Computed properties of NbW6 (C2/m)

The starting structure is that of W (Im-3m), with 1/7 of the W replaced by Nb in one ordered arrangement.

Method
VASP relaxed the cell in PBE, with PBE PAW potentials (Nb_sv, W_sv), a 450 eV cutoff, Gaussian smearing of 0.1 eV. A copy was also relaxed with the machine-learned potential PET-OMAD-S.

Computing times, on virtual CPUs of a shared server
Method | k-points | One run
PBE (VASP) | 14×8×8 | 4.8 min on 16 CPUs
LAK (VASP) | 14×8×8 | 4.4 min on 12 CPUs
PET-OMAD-S | n/a | under 1 s on 1 CPU
One run is the wall time to compute the 7-atom cell from scratch, at fixed geometry with those k-points, plus any analysis of its bands, orbitals and charges, which differs between methods.

The density of states is a broadened average over interpolated bands, and can be 20% or more from the value at the Fermi level itself. The k-mesh alone can make changes of about 3% in the density of states, so its trend here is hardly resolved.

Structure
data_NbW6
_symmetry_space_group_name_H-M 'C2/m'
_symmetry_Int_Tables_number 12
_cell_length_a 18.414
_cell_length_b 4.522
_cell_length_c 2.767
_cell_angle_alpha 90
_cell_angle_beta 95.77
_cell_angle_gamma 90
loop_
_atom_site_label
_atom_site_fract_x
_atom_site_fract_y
_atom_site_fract_z
Nb1 0 0 0
W1 0.4272 0 0.2841
W2 0.7149 0 0.1446
W3 0.1442 0 0.4349

Stability
At 0 K, PET-OMAD-S finds no imaginary vibration in a supercell of 56 atoms.

Properties
Method | Formation energy (eV/atom) | Volume per atom (Å³) | Bulk modulus (GPa) | Density of states at E_F (states/eV per atom)
PBE | −0.041 | 16.37 | n/a | 0.38
PET-OMAD-S | −0.020 | 15.93 | 272 | n/a

It has no band gap in PBE, and the states at the Fermi level are mainly W d.